Relaxed structures: NbW3S4Se4

One point defect at a time was put into NbW3S4Se4: S-on-Se antisite (site 1 of 4); S-on-W antisite (site 1 of 3). The perfect cell has 24 atoms. Its lattice was held, and the atoms relaxed.

NbW3S4Se4 (Pm), relaxed in PBE+D3(BJ) (VASP):
{"group": "Pm", "cell": {"a": 5.625, "b": 3.255, "c": 12.386, "beta": 90.2}, "sites": [["Nb", "1a", 0.6566, 0, 0.25], ["S", "1a", 0.3137, 0, 0.1281], ["S", "1a", 0.6817, 0, 0.8721], ["S", "1b", 0.1798, 0.5, 0.6279], ["S", "1b", 0.8236, 0.5, 0.3751], ["Se", "1a", 0.3152, 0, 0.3886], ["Se", "1a", 0.6818, 0, 0.6112], ["Se", "1b", 0.1837, 0.5, 0.8889], ["Se", "1b", 0.82, 0.5, 0.1081], ["W", "1a", 0.3481, 0, 0.7499], ["W", "1b", 0.1477, 0.5, 0.2501], ["W", "1b", 0.8482, 0.5, 0.7501]]}

A neutral S-on-Se antisite (site 1 of 4) in NbW3S4Se4 (Pm), 24-atom cell, relaxed in PBE+D3(BJ) (VASP):
24
Lattice="-5.6254 3.2547 -0.0096 5.6254 3.2547 0.0096 -0.0223 -3.2547 -12.3856" pbc="T T T"
Se 0.977 -1.628 -11.038
Se 0.977 1.628 -11.038
S -1.801 0 -10.798
S 3.826 0 -10.785
W -0.863 -1.623 -9.283
Nb -3.726 0 -9.288
Nb 1.898 0 -9.279
W -0.863 1.623 -9.283
S -4.663 1.627 -7.74
S 0.963 1.628 -7.73
Se -1.807 0 -7.565
Se -1.802 3.255 -7.573
Se 1.795 0 -4.833
S 1.799 3.255 -4.668
S -1.002 1.628 -4.634
S 4.623 1.627 -4.624
W 0.874 1.643 -3.115
W -1.948 3.255 -3.124
W 3.661 3.255 -3.114
W 0.874 4.866 -3.115
S -3.825 3.255 -1.616
S 1.805 3.255 -1.574
Se -1.019 1.625 -1.405
Se -1.019 4.884 -1.405

A neutral S-on-W antisite (site 1 of 3) in NbW3S4Se4 (Pm), 24-atom cell, relaxed in PBE+D3(BJ) (VASP):
24
Lattice="-5.6254 3.2547 -0.0096 5.6254 3.2547 0.0096 -0.0223 -3.2547 -12.3856" pbc="T T T"
Se 0.995 -1.622 -11.042
Se 0.993 1.624 -11.042
S -1.781 0.004 -10.801
S 3.842 0.001 -10.783
W -0.847 -1.625 -9.285
Nb -3.707 -0.004 -9.294
Nb 1.914 0.004 -9.277
W -0.843 1.629 -9.282
S -4.645 1.623 -7.746
S 0.978 1.631 -7.731
Se -1.785 0 -7.569
Se -1.786 3.257 -7.563
Se 1.846 3.128 -4.871
Se 1.847 -0.056 -4.789
S 4.602 1.511 -4.559
S -1.017 1.577 -4.585
W 0.902 1.611 -3.09
W -1.952 3.196 -3.067
W 3.611 3.169 -3.09
S -5.192 2.314 -2.979
S 1.739 3.267 -1.684
S -3.76 3.3 -1.51
Se -1.031 1.567 -1.362
Se -1.158 4.814 -1.278
